Computed properties of YTaO4 (P-4m2)

The starting structure is that of HfO2 (P4_2/nmc), with Hf replaced by equal parts of Y and Ta in one ordered arrangement.

How was it computed?
Structure relaxed by PBEsol in the program VASP. Also run on that structure: G0W0@PBE (ABINIT). Relaxed separately: the machine-learned potential MACE-MPA-0.

Computing times, on virtual CPUs of a shared server
Method | k-points | One run
PBEsol (VASP) | 8×8×5 | not given
r2SCAN (VASP) | 8×8×5 | not given
HSEsol (VASP) | 4×4×3 | not given
G0W0@PBE (ABINIT) | 4×4×2 | 9 min on 8 CPUs
MACE-MPA-0 | n/a | under 1 s on 1 CPU
One run is the wall time to compute the 6-atom cell from scratch, at fixed geometry with those k-points, plus any analysis of its bands, orbitals and charges, which differs between methods.

A machine-learned potential finds that this structure, once disturbed, distorts and gains at least 176 meV per atom. The G0W0@PBE gap is rough, as its k-mesh is coarse. In PBEsol, the valence edge lies off the points of symmetry and was only roughly located, which at times puts the hole mass 10% or more off.

Where are the atoms?
The crystal is tetragonal (P-4m2). Its primitive cell in JSON:
{"lattice_angstrom": [[3.5559, 0.0, 0.0], [0.0, 3.5559, 0.0], [0.0, 0.0, 5.3355]], "species": ["O", "O", "O", "O", "Y", "Ta"], "fractional": [[0.0, 0.5, 0.734], [0.5, 0.0, 0.8194], [0.5, 0.0, 0.266], [0.0, 0.5, 0.1806], [0.5, 0.5, 0.5], [0.0, 0.0, 0.0]]}

What is known of its stability?
At 0 K, PBEsol finds it unstable, with imaginary vibration at the zone centre (down to 163i cm⁻¹).

What does the calculation predict?
Band gap (eV): PBEsol gives 2.32, G0W0@PBE gives 3.76
Formation energy (eV/atom): PBEsol gives −3.173, MACE-MPA-0 gives −3.200
Volume per atom (Å³): PBEsol gives 11.24, MACE-MPA-0 gives 11.68
Harmonic-mean hole mass (m_e): PBEsol gives 1.31

In PBEsol the gap is indirect; the valence edge is mainly O p; the conduction edge is mainly Ta d.

What has been measured?
A sample of this composition has been made, with a cell that fits P2/c (Lepple et al., 2020).